Relaxed structures: ZrMnRhGe

In ZrMnRhGe, a fraction x of the Zr atoms was replaced by Hf. Every composition used one cell of 16 atoms with 4 of these sites, and the atoms and the lattice relaxed.

ZrMnRhGe (F-43m), relaxed in HSE06:
{"group": "F-43m", "cell": {"a": 6.155}, "sites": [["Ge", "4b", 0, 0, 0.5], ["Mn", "4d", 0.25, 0.25, 0.75], ["Rh", "4c", 0.25, 0.25, 0.25], ["Zr", "4a", 0, 0, 0]]}

HfZr3Mn4Rh4Ge4 (P-43m), relaxed in PBEsol:
{"group": "P-43m", "cell": {"a": 6.117}, "sites": [["Ge", "1b", 0.5, 0.5, 0.5], ["Ge", "3d", 0, 0, 0.5], ["Hf", "1a", 0, 0, 0], ["Mn", "4e", 0.2493, 0.2493, 0.7507], ["Rh", "4e", 0.2492, 0.2492, 0.2492], ["Zr", "3c", 0, 0.5, 0.5]]}

HfZr3Mn4Rh4Ge4 (P-43m), relaxed in r2SCAN:
{"group": "P-43m", "cell": {"a": 6.156}, "sites": [["Ge", "1b", 0.5, 0.5, 0.5], ["Ge", "3d", 0, 0, 0.5], ["Hf", "1a", 0, 0, 0], ["Mn", "4e", 0.2492, 0.2492, 0.7508], ["Rh", "4e", 0.249, 0.249, 0.249], ["Zr", "3c", 0, 0.5, 0.5]]}

HfZrMn2Rh2Ge2 (P-4m2), relaxed in HSE06:
{"group": "P-4m2", "cell": {"a": 4.344, "c": 6.144}, "sites": [["Ge", "1b", 0.5, 0.5, 0], ["Ge", "1d", 0, 0, 0.5], ["Hf", "1a", 0, 0, 0], ["Mn", "2g", 0, 0.5, 0.2488], ["Rh", "2g", 0, 0.5, 0.7509], ["Zr", "1c", 0.5, 0.5, 0.5]]}

HfZrMn2Rh2Ge2 (P-4m2), relaxed in PBEsol:
{"group": "P-4m2", "cell": {"a": 4.321, "c": 6.111}, "sites": [["Ge", "1b", 0.5, 0.5, 0], ["Ge", "1d", 0, 0, 0.5], ["Hf", "1a", 0, 0, 0], ["Mn", "2g", 0, 0.5, 0.2487], ["Rh", "2g", 0, 0.5, 0.7516], ["Zr", "1c", 0.5, 0.5, 0.5]]}

HfZrMn2Rh2Ge2 (P-4m2), relaxed in r2SCAN:
{"group": "P-4m2", "cell": {"a": 4.347, "c": 6.149}, "sites": [["Ge", "1b", 0.5, 0.5, 0], ["Ge", "1d", 0, 0, 0.5], ["Hf", "1a", 0, 0, 0], ["Mn", "2g", 0, 0.5, 0.2484], ["Rh", "2g", 0, 0.5, 0.7519], ["Zr", "1c", 0.5, 0.5, 0.5]]}

Hf3ZrMn4Rh4Ge4 (P-43m), relaxed in PBEsol:
{"group": "P-43m", "cell": {"a": 6.104}, "sites": [["Ge", "1b", 0.5, 0.5, 0.5], ["Ge", "3d", 0, 0, 0.5], ["Hf", "3c", 0, 0.5, 0.5], ["Mn", "4e", 0.2506, 0.2506, 0.7494], ["Rh", "4e", 0.2508, 0.2508, 0.2508], ["Zr", "1a", 0, 0, 0]]}

Hf3ZrMn4Rh4Ge4 (P-43m), relaxed in r2SCAN:
{"group": "P-43m", "cell": {"a": 6.14}, "sites": [["Ge", "1b", 0.5, 0.5, 0.5], ["Ge", "3d", 0, 0, 0.5], ["Hf", "3c", 0, 0.5, 0.5], ["Mn", "4e", 0.2508, 0.2508, 0.7492], ["Rh", "4e", 0.2509, 0.2509, 0.2509], ["Zr", "1a", 0, 0, 0]]}

HfMnRhGe (F-43m), relaxed in HSE06:
{"group": "F-43m", "cell": {"a": 6.133}, "sites": [["Ge", "4b", 0, 0, 0.5], ["Hf", "4a", 0, 0, 0], ["Mn", "4d", 0.25, 0.25, 0.75], ["Rh", "4c", 0.25, 0.25, 0.25]]}
